Sc2AlGaN4 (Pmmm)

Sc2AlGaN4 was built from Sc2InGaN4 (Pmmm; itself made from ScN by substitution) by replacing In by Al.

Method
PBEsol: plane-wave DFT (VASP), gave the structure
PBE0: hybrid DFT (VASP), at the PBEsol geometry
PET-OMat-S: machine-learned potential, relaxed for itself

Computing times, on virtual CPUs of a shared server
Method | k-points | One run
PBEsol (VASP) | 8×6×4 | 77 s on 1 CPU
r2SCAN (VASP) | 8×6×4 | 3.2 min on 1 CPU
PBE0 (VASP) | 4×3×2 | 4.2 min on 2 CPUs
PET-OMat-S | n/a | under 1 s on 1 CPU
One run is the wall time to compute the 8-atom cell from scratch, at fixed geometry with those k-points, plus any analysis of its bands, orbitals and charges, which differs between methods.

A machine-learned potential finds that this structure, once disturbed, distorts and gains at least 8 meV per atom.

Structure
The crystal is orthorhombic (Pmmm). Its primitive cell in POSCAR format:
Sc2AlGaN4
1.0
3.062 0 0
0 4.3463 0
0 0 6.1314
N Sc Ga Al
4 2 1 1
Direct
0 0.5 0
0.5 0 0.7614
0 0.5 0.5
0.5 0 0.2386
0.5 0.5 0.7513
0.5 0.5 0.2487
0 0 0.5
0 0 0

Sc has 6 N at 2.16 to 2.17 Å; Al has 6 N at 2.12 to 2.17 Å; Ga has 6 N at 2.17 to 2.22 Å.

Stability
At 0 K, PBEsol finds no imaginary vibration at the zone centre, though PET-OMat-S finds it unstable, with imaginary vibration in a supercell of 32 atoms (down to 111i cm⁻¹).

Properties
Property | Method and value
Band gap (eV) | PBEsol gives 0.47, PBE0 gives 2.45
Formation energy (eV/atom) | PBEsol gives −1.303, PET-OMat-S gives −1.184
Volume per atom (Å³) | PBEsol gives 10.20, PET-OMat-S gives 10.51
Bulk modulus (GPa) | PBEsol gives 218, PET-OMat-S gives 200
Harmonic-mean electron mass (m_e) | PBEsol gives 0.265
Harmonic-mean hole mass (m_e) | PBEsol gives 0.28

In PBEsol the gap is indirect; the valence edge is mainly N p; the conduction edge is mainly Ga s and Al s.